Cubic HfRhAgSn from first principles

This crystal was derived from TiRhCuSn (F-43m) by replacing Cu by Ag, then replacing Ti by Hf.

How was it computed?
r2SCAN: meta-GGA DFT (our DFT code), gave the structure
HSE06: hybrid DFT (our DFT code), relaxed for itself
PBEsol: plane-wave DFT (our DFT code), relaxed for itself
RPA@r2SCAN: random-phase approximation (VASP), at the r2SCAN geometry

Computing times, on virtual CPUs of a shared AMD EPYC server
Method | k-points | One run
r2SCAN (our DFT code) | 10×10×10 | 30 s on 1 CPU
r2SCAN (VASP) | 10×10×10 | not given
PBEsol (our DFT code) | 10×10×10 | 22 s on 1 CPU
r2SCAN+SOC (VASP) | 10×10×10 | not given
LAK (VASP) | 10×10×10 | not given
MS1 (VASP) | 10×10×10 | not given
HSE06 (our DFT code) | 10×10×10 | 42 s on 8 CPUs
HISS (our DFT code) | 10×10×10 | 46 s on 8 CPUs
RPA@r2SCAN (VASP) | n/a | not given
One run is the wall time to compute the 4-atom cell from scratch, at fixed geometry with those k-points, plus any analysis of its bands, orbitals and charges, which differs between methods. The RPA's time for a cell covers about twenty starts of its program, on the primitive cell and several k-meshes, which count as one run.

The RPA's numerical error is about 5 meV per atom in a crystal with a clear gap and 15 in one without, or at times three times that, so it doesn't resolve smaller differences. The Fermi velocity is from interpolated bands, which at times puts it 10 to 20% too low. HSE06 tends to make a metal's bands too wide and its moments too large, so a GGA is often nearer to measurement. The density of states is a broadened average over interpolated bands, and can be 20% or more from the value at the Fermi level itself.

Where are the atoms?
The crystal is cubic (F-43m). Its primitive cell in POSCAR format:
HfRhAgSn
1.0
0 3.2932 3.2932
3.2932 0 3.2932
3.2932 3.2932 0
Hf Ag Rh Sn
1 1 1 1
Direct
0 0 0
0.25 0.25 0.25
0.75 0.75 0.75
0.5 0.5 0.5

What does the calculation predict?
Formation energy (eV/atom): r2SCAN gives −0.400, HSE06 gives −0.512, PBEsol gives −0.422, RPA@r2SCAN gives −0.416
Volume per atom (Å³): r2SCAN gives 17.86, HSE06 gives 17.83, PBEsol gives 17.55
Density of states at E_F (states/eV per atom): r2SCAN gives 0.24, HSE06 gives 0.14, PBEsol gives 0.30
Highest phonon at Γ (cm⁻¹): HSE06 gives 149, PBEsol gives 149
Mean Fermi velocity (10⁵ m/s): r2SCAN gives 3.2, PBEsol gives 3.2

It has no band gap in r2SCAN, and the states at the Fermi level are mainly Hf d and Rh d. It has none in HSE06 or HISS either. BLYP in the program VASP disagrees on the volume per atom, giving 19.26 Å³.

What is known of its stability?
At 0 K, r2SCAN finds almost no stiffness against one strain.